Relaxed structures: Si2SSe3

In Si2SSe3, a fraction x of the S atoms was replaced by O. Every composition used one cell of 12 atoms with 2 of these sites, and the atoms and the lattice relaxed.

Si2SSe3 (C2/m), relaxed in HSE06+D3 (VASP):
{"group": "C2/m", "cell": {"a": 11.934, "b": 5.77, "c": 11.623, "beta": 119.04}, "sites": [["S", "4i", 0.1111, 0, 0.6511], ["Se", "4i", 0.1133, 0.5, 0.4479], ["Se", "4i", 0.1134, 0, 0.1677], ["Se", "4i", 0.1225, 0.5, 0.9579], ["Si", "4g", 0, 0.2502, 0], ["Si", "4h", 0, 0.2434, 0.5]]}

Si2SSe3 (C2/m), relaxed in rVV10 (our DFT code):
{"group": "C2/m", "cell": {"a": 11.266, "b": 5.842, "c": 11.255, "beta": 118.25}, "sites": [["S", "4i", 0.0392, 0.5, 0.6598], ["Se", "4i", 0.0567, 0, 0.1783], ["Se", "4i", 0.1746, 0.5, 0.0417], ["Se", "4i", 0.1755, 0, 0.5549], ["Si", "4g", 0, 0.2501, 0], ["Si", "4h", 0, 0.2567, 0.5]]}

Si2SSe3 (C2/m), relaxed in r2SCAN+D3(BJ) (our DFT code):
{"group": "C2/m", "cell": {"a": 11.346, "b": 5.752, "c": 11.333, "beta": 118.46}, "sites": [["S", "4i", 0.0382, 0.5, 0.657], ["Se", "4i", 0.0547, 0, 0.1741], ["Se", "4i", 0.1703, 0.5, 0.0402], ["Se", "4i", 0.1715, 0, 0.5532], ["Si", "4g", 0, 0.25, 0], ["Si", "4h", 0, 0.2565, 0.5]]}

Si4SOSe6 (Cm), relaxed in rVV10 (our DFT code):
{"group": "Cm", "cell": {"a": 11.417, "b": 5.674, "c": 10.85, "beta": 116.43}, "sites": [["O", "2a", 0.0609, 0, 0.1064], ["S", "2a", 0.3664, 0.5, 0.8335], ["Se", "2a", 0.1174, 0.5, 0.9613], ["Se", "2a", 0.1262, 0, 0.6871], ["Se", "2a", 0.1467, 0.5, 0.4572], ["Se", "2a", 0.3736, 0, 0.0746], ["Se", "2a", 0.3767, 0, 0.5489], ["Se", "2a", 0.3979, 0.5, 0.3238], ["Si", "4b", 0.0129, 0.2507, 0.5048], ["Si", "4b", 0.4854, 0.2682, 0.0027]]}

Si4SOSe6 (Cm), relaxed in r2SCAN+D3(BJ) (our DFT code):
{"group": "Cm", "cell": {"a": 11.488, "b": 5.586, "c": 10.917, "beta": 116.38}, "sites": [["O", "2a", 0.0585, 0, 0.1039], ["S", "2a", 0.3687, 0.5, 0.8357], ["Se", "2a", 0.1148, 0.5, 0.9625], ["Se", "2a", 0.1236, 0, 0.6831], ["Se", "2a", 0.1437, 0.5, 0.4593], ["Se", "2a", 0.3761, 0, 0.0721], ["Se", "2a", 0.3797, 0, 0.5482], ["Se", "2a", 0.4012, 0.5, 0.3284], ["Si", "4b", 0.0128, 0.2505, 0.5053], ["Si", "4b", 0.4852, 0.2679, 0.002]]}

Si2OSe3 (C2/m), relaxed in rVV10 (our DFT code):
{"group": "C2/m", "cell": {"a": 11.305, "b": 5.546, "c": 10.19, "beta": 114.63}, "sites": [["O", "4i", 0.0338, 0.5, 0.9049], ["Se", "4i", 0.1025, 0, 0.6948], ["Se", "4i", 0.1427, 0.5, 0.458], ["Se", "4i", 0.1652, 0, 0.1164], ["Si", "4g", 0, 0.2776, 0], ["Si", "4h", 0, 0.2514, 0.5]]}

Si2OSe3 (C2/m), relaxed in r2SCAN+D3(BJ) (our DFT code):
{"group": "C2/m", "cell": {"a": 11.402, "b": 5.453, "c": 10.143, "beta": 113.49}, "sites": [["O", "4i", 0.0336, 0.5, 0.9054], ["Se", "4i", 0.0984, 0, 0.6901], ["Se", "4i", 0.1403, 0.5, 0.4595], ["Se", "4i", 0.159, 0, 0.1139], ["Si", "4g", 0, 0.2773, 0], ["Si", "4h", 0, 0.2512, 0.5]]}
